Relaxed structures: PbSiCSn

In PbSiCSn, every Pb atom was replaced by Ta or Pt. Each began in the structure of PbSiCSn, and the atoms and the lattice relaxed within its symmetry.

PbSiCSn (P3m1), unstable to distortion according to a learned potential, relaxed in rev-vdW-DF2 (VASP):
{"group": "P3m1", "cell": {"a": 3.311, "c": 17.609}, "sites": [["C", "1a", 0, 0, 0.1464], ["C", "1c", "2/3", "1/3", 0.967], ["Pb", "1a", 0, 0, 0.7104], ["Pb", "1c", "2/3", "1/3", 0.3396], ["Si", "1c", "2/3", "1/3", 0.1791], ["Si", "1c", "2/3", "1/3", 0.863], ["Sn", "1a", 0, 0, 0.019], ["Sn", "1a", 0, 0, 0.5255]]}

TaSiCSn (P3m1), unstable to distortion according to a learned potential, relaxed in rev-vdW-DF2 (VASP):
{"group": "P3m1", "cell": {"a": 3.167, "c": 15.486}, "sites": [["C", "1a", 0, 0, 0.1558], ["C", "1c", "2/3", "1/3", 0.9485], ["Si", "1c", "2/3", "1/3", 0.1975], ["Si", "1c", "2/3", "1/3", 0.8323], ["Sn", "1a", 0, 0, 0.0138], ["Sn", "1a", 0, 0, 0.5247], ["Ta", "1a", 0, 0, 0.7089], ["Ta", "1c", "2/3", "1/3", 0.3684]]}

PtSiCSn (P3m1), held on the lattice of PbSiCSn, relaxed in rev-vdW-DF2 (VASP):
{"group": "P3m1", "cell": {"a": 3.31, "c": 17.609}, "sites": [["C", "1a", 0, 0, 0.1267], ["C", "1c", "2/3", "1/3", 0.9493], ["Pt", "1a", 0, 0, 0.7698], ["Pt", "1c", "2/3", "1/3", 0.2875], ["Si", "1c", "2/3", "1/3", 0.1599], ["Si", "1c", "2/3", "1/3", 0.845], ["Sn", "1a", 0, 0, 0.0001], ["Sn", "1a", 0, 0, 0.6116]]}
